Relaxed structures: Hf2Ti3N5

In Hf2Ti3N5, one N atom in 15 (site 1 of 3) was replaced by C or O. All runs used one cell of 30 atoms, in which the atoms and the lattice relaxed.

Hf2Ti3N5 (C2/m), relaxed in PBEsol (Quantum ESPRESSO):
{"group": "C2/m", "cell": {"a": 10.161, "b": 3.074, "c": 7.523, "beta": 119.56}, "sites": [["Hf", "4i", 0.1989, 0.5, 0.7939], ["N", "2d", 0, 0.5, 0.5], ["N", "4i", 0.0949, 0, 0.8972], ["N", "4i", 0.1968, 0.5, 0.3025], ["Ti", "2b", 0, 0.5, 0], ["Ti", "4i", 0.1044, 0, 0.3981]]}

C substituting for N (site 1 of 3) in Hf2Ti3N5 (C2/m), 1 in 15, relaxed in PBEsol (Quantum ESPRESSO):
{"group": "C2/m", "cell": {"a": 10.152, "b": 9.231, "c": 7.533, "beta": 119.33}, "sites": [["C", "2d", 0, 0.5, 0.5], ["Hf", "4i", 0.2, 0.5, 0.7988], ["Hf", "8j", 0.1982, 0.1674, 0.7931], ["N", "4h", 0, 0.1647, 0.5], ["N", "4i", 0.0942, 0, 0.8948], ["N", "4i", 0.1972, 0.5, 0.302], ["N", "8j", 0.095, 0.3326, 0.8989], ["N", "8j", 0.196, 0.1672, 0.3021], ["Ti", "2b", 0, 0.5, 0], ["Ti", "4g", 0, 0.1644, 0], ["Ti", "4i", 0.105, 0, 0.3973], ["Ti", "8j", 0.1005, 0.3386, 0.4016]]}

O substituting for N (site 1 of 3) in Hf2Ti3N5 (C2/m), 1 in 15, relaxed in PBEsol (Quantum ESPRESSO):
{"group": "C2/m", "cell": {"a": 10.189, "b": 9.233, "c": 7.536, "beta": 119.88}, "sites": [["Hf", "4i", 0.2026, 0.5, 0.7981], ["Hf", "8j", 0.1994, 0.1666, 0.7944], ["N", "4h", 0, 0.1699, 0.5], ["N", "4i", 0.0956, 0, 0.899], ["N", "4i", 0.1964, 0.5, 0.304], ["N", "8j", 0.0947, 0.3338, 0.8954], ["N", "8j", 0.1989, 0.165, 0.303], ["O", "2d", 0, 0.5, 0.5], ["Ti", "2b", 0, 0.5, 0], ["Ti", "4g", 0, 0.1692, 0], ["Ti", "4i", 0.1033, 0, 0.3983], ["Ti", "8j", 0.108, 0.3257, 0.3932]]}
